HfNiGeSi (Pm)

HfNiGeSi was built from TiNiGeSi (Pm; itself made from NiSi by substitution) by replacing Ti by Hf.

GPAW relaxed the cell in PBEsol, with GPAW's PBE PAW data sets, plane waves to 600 eV, Gaussian smearing of 0.1 eV. A copy was also relaxed with the machine-learned potential PET-OMat-S.

Computing times, on virtual CPUs of a shared server
Method | k-points | One run
PBEsol (GPAW) | 7×14×6 | 2.9 min on 8 CPUs
rSCAN (VASP) | 7×14×6 | not given
PET-OMat-S | n/a | under 1 s on 1 CPU
One run is the wall time to compute the 8-atom cell from scratch, at fixed geometry with those k-points, plus any analysis of its bands, orbitals and charges, which differs between methods.

The density of states is a broadened average over interpolated bands, and can be 20% or more from the value at the Fermi level itself. The properties listed below are for a state with no moment on Ni.

The crystal is monoclinic (Pm). Its primitive cell in POSCAR format:
HfNiGeSi
1.0
6.0707 0 0.0366
0 -3.0026 0
0.1284 0 -6.6998
Si Hf Ni Ge
2 2 2 2
Direct
0.3223 0.5 0.9129
0.6774 0 0.9943
0.5039 0.5 0.3047
0.9943 0.5 0.184
0.4943 0 0.6907
0.0189 0 0.8241
0.8099 0.5 0.5987
0.179 0 0.4906

At 0 K, PET-OMat-S finds a vibration that is very soft or unstable.

Property | Method and value
Formation energy (eV/atom) | PBEsol gives −0.421, PET-OMat-S gives −0.349
Volume per atom (Å³) | PBEsol gives 15.27, PET-OMat-S gives 15.71
Density of states at E_F (states/eV per atom) | PBEsol gives 0.52

It has no band gap in PBEsol, and the states at the Fermi level are mainly Hf d and Ni d.